Relaxed structures: YSc4Ir5

One point defect at a time was put into YSc4Ir5: Sc vacancy (14-fold site); Y-on-Sc antisite (8-fold site); Sc-on-Y antisite. The perfect cell has 40 atoms. Its lattice was held, and the atoms relaxed.

YSc4Ir5 (P4/mmm), relaxed in r2SCAN:
{"group": "P4/mmm", "cell": {"a": 3.255, "c": 16.26}, "sites": [["Ir", "1d", 0.5, 0.5, 0.5], ["Ir", "2h", 0.5, 0.5, 0.113], ["Ir", "2h", 0.5, 0.5, 0.3062], ["Sc", "2g", 0, 0, 0.2079], ["Sc", "2g", 0, 0, 0.4028], ["Y", "1a", 0, 0, 0]]}

YSc4Ir5 (P4/mmm), relaxed in PBEsol:
{"group": "P4/mmm", "cell": {"a": 3.229, "c": 16.148}, "sites": [["Ir", "1d", 0.5, 0.5, 0.5], ["Ir", "2h", 0.5, 0.5, 0.1129], ["Ir", "2h", 0.5, 0.5, 0.3062], ["Sc", "2g", 0, 0, 0.2079], ["Sc", "2g", 0, 0, 0.4028], ["Y", "1a", 0, 0, 0]]}

A neutral Sc vacancy (14-fold site) in YSc4Ir5 (P4/mmm), 40-atom cell, relaxed in r2SCAN:
{"group": "I4mm", "cell": {"a": 6.51, "c": 32.52}, "sites": [["Ir", "8c", 0.2487, 0.2487, 0.2491], ["Ir", "8c", 0.2489, 0.2489, 0.0579], ["Ir", "8c", 0.2489, 0.2489, 0.9446], ["Ir", "8c", 0.2498, 0.2498, 0.6517], ["Ir", "8c", 0.25, 0.25, 0.347], ["Sc", "2a", 0, 0, 0.1967], ["Sc", "2a", 0, 0, 0.2977], ["Sc", "2a", 0, 0, 0.3971], ["Sc", "2a", 0, 0, 0.6033], ["Sc", "2a", 0, 0, 0.6993], ["Sc", "2a", 0, 0, 0.798], ["Sc", "2a", 0, 0, 0.8971], ["Sc", "4b", 0, 0.5, 0.1037], ["Sc", "4b", 0, 0.5, 0.2], ["Sc", "4b", 0, 0.5, 0.2982], ["Sc", "4b", 0, 0.5, 0.3969], ["Y", "2a", 0, 0, 0.0038], ["Y", "2a", 0, 0, 0.5021], ["Y", "4b", 0, 0.5, 0.0013]]}

A neutral Sc vacancy (14-fold site) in YSc4Ir5 (P4/mmm), 40-atom cell, relaxed in PBEsol:
{"group": "I4mm", "cell": {"a": 6.459, "c": 32.296}, "sites": [["Ir", "8c", 0.2478, 0.2478, 0.0579], ["Ir", "8c", 0.2488, 0.2488, 0.2491], ["Ir", "8c", 0.2491, 0.2491, 0.9447], ["Ir", "8c", 0.2494, 0.2494, 0.1516], ["Ir", "8c", 0.25, 0.25, 0.3471], ["Sc", "2a", 0, 0, 0.1969], ["Sc", "2a", 0, 0, 0.2977], ["Sc", "2a", 0, 0, 0.3971], ["Sc", "2a", 0, 0, 0.6033], ["Sc", "2a", 0, 0, 0.6992], ["Sc", "2a", 0, 0, 0.7979], ["Sc", "2a", 0, 0, 0.897], ["Sc", "4b", 0, 0.5, 0.1037], ["Sc", "4b", 0, 0.5, 0.1999], ["Sc", "4b", 0, 0.5, 0.2981], ["Sc", "4b", 0, 0.5, 0.3969], ["Y", "2a", 0, 0, 0.0034], ["Y", "2a", 0, 0, 0.5023], ["Y", "4b", 0, 0.5, 0.0015]]}

A neutral Y-on-Sc antisite (8-fold site) in YSc4Ir5 (P4/mmm), 40-atom cell, relaxed in r2SCAN:
{"group": "I4mm", "cell": {"a": 6.51, "c": 32.52}, "sites": [["Ir", "8c", 0.245, 0.245, 0.6517], ["Ir", "8c", 0.2451, 0.2451, 0.7514], ["Ir", "8c", 0.2497, 0.2497, 0.0557], ["Ir", "8c", 0.2498, 0.2498, 0.3476], ["Ir", "8c", 0.25, 0.25, 0.4436], ["Sc", "2a", 0, 0, 0.1027], ["Sc", "2a", 0, 0, 0.2998], ["Sc", "2a", 0, 0, 0.3964], ["Sc", "2a", 0, 0, 0.6029], ["Sc", "2a", 0, 0, 0.7014], ["Sc", "2a", 0, 0, 0.7997], ["Sc", "2a", 0, 0, 0.8964], ["Sc", "4b", 0, 0.5, 0.1032], ["Sc", "4b", 0, 0.5, 0.2014], ["Sc", "4b", 0, 0.5, 0.2994], ["Sc", "4b", 0, 0.5, 0.3963], ["Y", "2a", 0, 0, 0.2014], ["Y", "2a", 0, 0, 0.4997], ["Y", "2a", 0, 0, 0.9996], ["Y", "4b", 0, 0.5, 0.4997]]}

A neutral Y-on-Sc antisite (8-fold site) in YSc4Ir5 (P4/mmm), 40-atom cell, relaxed in PBEsol:
{"group": "I4mm", "cell": {"a": 6.459, "c": 32.296}, "sites": [["Ir", "8c", 0.245, 0.245, 0.6517], ["Ir", "8c", 0.2451, 0.2451, 0.7514], ["Ir", "8c", 0.2496, 0.2496, 0.0557], ["Ir", "8c", 0.2497, 0.2497, 0.3476], ["Ir", "8c", 0.25, 0.25, 0.4437], ["Sc", "2a", 0, 0, 0.1028], ["Sc", "2a", 0, 0, 0.2998], ["Sc", "2a", 0, 0, 0.3965], ["Sc", "2a", 0, 0, 0.6028], ["Sc", "2a", 0, 0, 0.7014], ["Sc", "2a", 0, 0, 0.7997], ["Sc", "2a", 0, 0, 0.8964], ["Sc", "4b", 0, 0.5, 0.1031], ["Sc", "4b", 0, 0.5, 0.2014], ["Sc", "4b", 0, 0.5, 0.2994], ["Sc", "4b", 0, 0.5, 0.3964], ["Y", "2a", 0, 0, 0.2014], ["Y", "2a", 0, 0, 0.4997], ["Y", "2a", 0, 0, 0.9996], ["Y", "4b", 0, 0.5, 0.4997]]}

A neutral Sc-on-Y antisite in YSc4Ir5 (P4/mmm), 40-atom cell, relaxed in r2SCAN:
{"group": "I4/mmm", "cell": {"a": 6.51, "c": 32.52}, "sites": [["Ir", "8f", 0.25, 0.25, 0.25], ["Ir", "16m", 0.2455, 0.2455, 0.0547], ["Ir", "16m", 0.2496, 0.2496, 0.3478], ["Sc", "2a", 0, 0, 0], ["Sc", "4e", 0, 0, 0.103], ["Sc", "4e", 0, 0, 0.201], ["Sc", "4e", 0, 0, 0.299], ["Sc", "4e", 0, 0, 0.3972], ["Sc", "8g", 0, 0.5, 0.103], ["Sc", "8g", 0, 0.5, 0.201], ["Y", "2b", 0, 0, 0.5], ["Y", "4c", 0, 0.5, 0]]}

A neutral Sc-on-Y antisite in YSc4Ir5 (P4/mmm), 40-atom cell, relaxed in PBEsol:
{"group": "I4/mmm", "cell": {"a": 6.459, "c": 32.296}, "sites": [["Ir", "8f", 0.25, 0.25, 0.25], ["Ir", "16m", 0.2455, 0.2455, 0.0548], ["Ir", "16m", 0.2496, 0.2496, 0.3477], ["Sc", "2a", 0, 0, 0], ["Sc", "4e", 0, 0, 0.1031], ["Sc", "4e", 0, 0, 0.201], ["Sc", "4e", 0, 0, 0.2989], ["Sc", "4e", 0, 0, 0.3972], ["Sc", "8g", 0, 0.5, 0.1031], ["Sc", "8g", 0, 0.5, 0.2011], ["Y", "2b", 0, 0, 0.5], ["Y", "4c", 0, 0.5, 0]]}
